Trigonal NaPI4 from first principles

NaPI4 was derived from LiSbI4 (R-3m; itself made from CdF2 by substitution) by replacing Li by Na, then replacing Sb by P.

VASP relaxed the cell in PBE, with PBE PAW potentials (Na_pv, P, I), a 450 eV cutoff, Gaussian smearing of 0.1 eV. A copy was also relaxed with the machine-learned potential PET-OMAD-S.

Computing times, on virtual CPUs of a shared server
Method | k-points | One run
PBE (VASP) | 7×7×7 | 2.1 min on 1 CPU
PET-OMAD-S | n/a | under 1 s on 1 CPU
One run is the wall time to compute the 6-atom cell from scratch, at fixed geometry with those k-points, plus any analysis of its bands, orbitals and charges, which differs between methods.

A machine-learned potential finds that this structure, once disturbed, distorts and gains at least 248 meV per atom. The density of states is a broadened average over interpolated bands, and can be 20% or more from the value at the Fermi level itself. The formation energy's elemental references include the I2 molecule and orthorhombic P.

Property | PBE | PET-OMAD-S
Formation energy (eV/atom) | −0.283 | −0.369
Volume per atom (Å³) | 36.09 | 33.79
Density of states at E_F (states/eV per atom) | 0.39 | n/a

It has no band gap in PBE, and the states at the Fermi level are mainly I p and P p. Local-orbital LDA in the program CP2K disagrees on the formation energy, giving −0.548 eV/atom.

At 0 K, PET-OMAD-S finds it unstable against strain.

data_NaPI4
_symmetry_space_group_name_H-M 'R-3m'
_symmetry_Int_Tables_number 166
_cell_length_a 5.481
_cell_length_b 5.481
_cell_length_c 24.967
_cell_angle_alpha 90
_cell_angle_beta 90
_cell_angle_gamma 120
loop_
_atom_site_label
_atom_site_fract_x
_atom_site_fract_y
_atom_site_fract_z
Na1 0 0 0
P1 0 0 0.5
I1 0 0 0.3886
I2 0 0 0.1667